Relaxed structures: TiRhCu2Al8

One point defect at a time was put into TiRhCu2Al8: Al vacancy; Cu vacancy (site 1 of 2); O interstitial. The perfect cell has 24 atoms. Its lattice was held, and the atoms relaxed.

A neutral Al vacancy in TiRhCu2Al8 (P422), 24-atom cell, relaxed in PBEsol (VASP):
23
Lattice="6.1294 0 4.9482 0 6.1294 4.9482 -6.1294 0 4.9482" pbc="T T T"
Cu 0.104 0.003 2.533
Al -1.976 0.909 3.716
Ti 1.186 2.162 3.835
Ti -2.928 3.133 4.92
Cu -6.077 0.079 5.007
Al -4.044 1.028 6.245
Al -0.8 2.077 6.233
Al 1.17 4.111 6.198
Al 2.132 1.086 6.293
Al -1.94 5.229 6.273
Al 5.219 2.1 6.38
Rh -2.946 3.084 7.438
Rh 3.146 3.139 7.434
Cu 0.078 0.068 7.475
Al 5.327 4.171 8.625
Al 1.025 2.09 8.692
Al -0.997 4.074 8.694
Al -3.992 5.066 8.668
Al 2.12 5.32 8.738
Al -1.963 1.215 8.794
Cu 0.03 6.069 9.972
Al 1.036 4.057 11.244
Al -1.972 5.103 11.186

A neutral Cu vacancy (site 1 of 2) in TiRhCu2Al8 (P422), 24-atom cell, relaxed in PBEsol (VASP):
{"group": "I422", "cell": {"a": 8.668, "c": 9.896}, "sites": [["Al", "16k", 0.0863, 0.2366, 0.8822], ["Al", "16k", 0.0904, 0.2429, 0.3799], ["Cu", "2b", 0, 0, 0.5], ["Cu", "4e", 0, 0, 0.2477], ["Rh", "4c", 0, 0.5, 0], ["Ti", "4d", 0, 0.5, 0.25]]}

A neutral O interstitial in TiRhCu2Al8 (P422), 24-atom cell, relaxed in PBEsol (VASP):
25
Lattice="6.1294 0 4.9482 0 6.1294 4.9482 -6.1294 0 4.9482" pbc="T T T"
Cu -0.141 0.031 2.502
O 2.977 0.031 2.502
Al -2.143 0.952 3.698
Al 0.812 2.108 3.699
Cu -0.088 0.023 4.976
Cu 6.042 0.039 4.977
Ti 2.98 3.095 4.976
Al 1.968 0.952 6.254
Al -4.273 1.071 6.309
Al -0.987 2.107 6.254
Al 5.101 2.093 6.307
Al 0.812 4.083 6.254
Al -2.143 5.239 6.254
Cu -0.034 0.031 7.45
Rh -3.152 3.139 7.45
Rh 2.978 3.052 7.45
Al -2.032 1.07 8.592
Al 0.855 2.092 8.594
Al -1.029 4.098 8.594
Al 5.142 4.084 8.647
Al 1.857 5.12 8.592
Al -4.161 5.239 8.647
Ti 2.975 3.095 9.925
Al 0.855 4.099 11.256
Al -2.032 5.12 11.257
